Crystal record: Ta4NbVC4 (C2/m)

The starting structure is that of Ta2VC2 (R-3m), with 1/2 of the V replaced by Nb in one ordered arrangement.

We optimised the atoms and lattice with plane-wave r2SCAN in VASP, keeping the symmetry. For comparison we relaxed it with PBE (Quantum ESPRESSO) and the machine-learned potential PET-OMat-S.

Computing times, on virtual CPUs of a shared server
Method | k-points | One run
r2SCAN (VASP) | 10×6×10 | not given
r2SCAN (GPAW) | 10×6×10 | 18 min on 8 CPUs
PBE (Quantum ESPRESSO) | 10×6×10 | not given
revTPSS (VASP) | 10×6×10 | not given
PET-OMat-S | n/a | under 1 s on 1 CPU
One run is the wall time to compute the 10-atom cell from scratch, at fixed geometry with those k-points, plus any analysis of its bands, orbitals and charges, which differs between methods.

The density of states is a broadened average over interpolated bands, and can be 20% or more from the value at the Fermi level itself. The formation energy's elemental references include diamond-cubic C.

data_Ta4NbVC4
_symmetry_space_group_name_H-M 'C2/m'
_symmetry_Int_Tables_number 12
_cell_length_a 14.831
_cell_length_b 3.121
_cell_length_c 5.399
_cell_angle_alpha 90
_cell_angle_beta 97.04
_cell_angle_gamma 90
loop_
_atom_site_label
_atom_site_fract_x
_atom_site_fract_y
_atom_site_fract_z
C1 0.5875 0 0.2013
C2 0.0854 0 0.6893
V1 0 0.5 0.5
Nb1 0 0 0
Ta1 0.333 0 0.1135
Ta2 0.167 0 0.3902

At 0 K, PET-OMat-S finds no imaginary vibration in a supercell of 80 atoms.

Formation energy (eV/atom): r2SCAN gives −0.684, PBE gives −0.609, PET-OMat-S gives −0.588
Bulk modulus (GPa): PET-OMat-S gives 250
Density of states within 0.4 eV of E_F (states/eV per atom): r2SCAN gives 0.36, PBE gives 0.38